Computed properties of ZrTa4W3C8 (R3m)

The starting structure is that of TaC (Fm-3m), with 3/8 of the Ta replaced by W and 1/8 of the Ta replaced by Zr in one ordered arrangement.

How was it computed?
We optimised the atoms and lattice with plane-wave PBEsol in VASP, keeping the symmetry. For comparison we relaxed it with the machine-learned potential PET-MAD-S 1.6.

Computing times, on virtual CPUs of a shared server
Method | k-points | One run
PBEsol (VASP) | 11×11×11 | 4 min on 12 CPUs
TPSS (VASP) | 11×11×11 | 6.8 min on 16 CPUs
PET-MAD-S 1.6 | n/a | under 1 s on 1 CPU
One run is the wall time to compute the 16-atom cell from scratch, at fixed geometry with those k-points, plus any analysis of its bands, orbitals and charges, which differs between methods.

A machine-learned potential finds that this structure, once disturbed, distorts and gains at least 9 meV per atom. The density of states is a broadened average over interpolated bands, and can be 20% or more from the value at the Fermi level itself. The formation energy's elemental references include diamond-cubic C.

What does the calculation predict?
Formation energy (eV/atom): PBEsol gives −0.377, PET-MAD-S 1.6 gives −0.412
Volume per atom (Å³): PBEsol gives 10.89, PET-MAD-S 1.6 gives 11.05
Bulk modulus (GPa): PET-MAD-S 1.6 gives 276
Density of states within 0.4 eV of E_F (states/eV per atom): PBEsol gives 0.38

It has no band gap in PBEsol, and the states at the Fermi level are mainly W d and Ta d.

What is known of its stability?
At 0 K, PET-MAD-S 1.6 finds it unstable, with imaginary vibration in a supercell of 64 atoms (down to 109i cm⁻¹).

Where are the atoms?
The crystal is trigonal (R3m). Its primitive cell in POSCAR format:
ZrTa4W3C8
1.0
-1.568 2.7158 0
1.568 2.7158 0
0 -1.8105 -20.4588
C Zr Ta W
8 1 4 3
Direct
0.6846 0.6846 0.0537
0.0641 0.0641 0.1922
0.439 0.439 0.3169
0.8142 0.8142 0.4427
0.1895 0.1895 0.5684
0.5629 0.5629 0.6888
0.9361 0.9361 0.8083
0.3096 0.3096 0.9287
0.3745 0.3745 0.1235
0.9975 0.9975 0.9925
0.7512 0.7512 0.2537
0.1263 0.1263 0.379
0.5017 0.5017 0.505
0.8757 0.8757 0.6272
0.2496 0.2496 0.7487
0.6235 0.6235 0.8706